Zr2HfTaGe4 (Pmmm)

Zr2HfTaGe4 was derived from ZrTiSi2 (Pmm2; itself made from TiSi by substitution) by replacing Ti by Ta, then replacing Si by Ge, then making a 1 + 1 superlattice of Ta and Hf (010) planes (on the ordered crystal's own axes).

Structure relaxed by PBE in the program VASP. Relaxed separately: the machine-learned potential PET-MAD-S 1.6.

Computing times, on virtual CPUs of a shared server
Method | k-points | One run
PBE (VASP) | 10×8×5 | not given
MS2 (GPAW) | 10×8×5 | 4 min on 8 CPUs
PET-MAD-S 1.6 | n/a | under 1 s on 1 CPU
One run is the wall time to compute the 8-atom cell from scratch, at fixed geometry with those k-points, plus any analysis of its bands, orbitals and charges, which differs between methods.

A machine-learned potential finds that this structure, once disturbed, distorts and gains at least 6 meV per atom. The density of states is a broadened average over interpolated bands, and can be 20% or more from the value at the Fermi level itself.

The crystal is orthorhombic (Pmmm). Its primitive cell in extended XYZ format, in Å:
8
Lattice="0 -3.8973 0 -4.9802 0 0 0 0 -7.6791" pbc="T T T"
Ge -2.743 0 -5.719
Ge -2.743 0 -1.96
Ge -0.253 -1.949 -5.748
Ge -0.253 -1.949 -1.931
Hf -2.743 -1.949 0
Ta -2.743 -1.949 -3.84
Zr -0.253 0 0
Zr -0.253 0 -3.84

At 0 K, PET-MAD-S 1.6 finds it unstable, with imaginary vibration at the zone centre (down to 47i cm⁻¹).

Property | PBE | PET-MAD-S 1.6
Formation energy (eV/atom) | −0.426 | −0.407
Volume per atom (Å³) | 18.63 | 18.24
Density of states within 0.4 eV of E_F (states/eV per atom) | 0.47 | n/a

It has no band gap in PBE.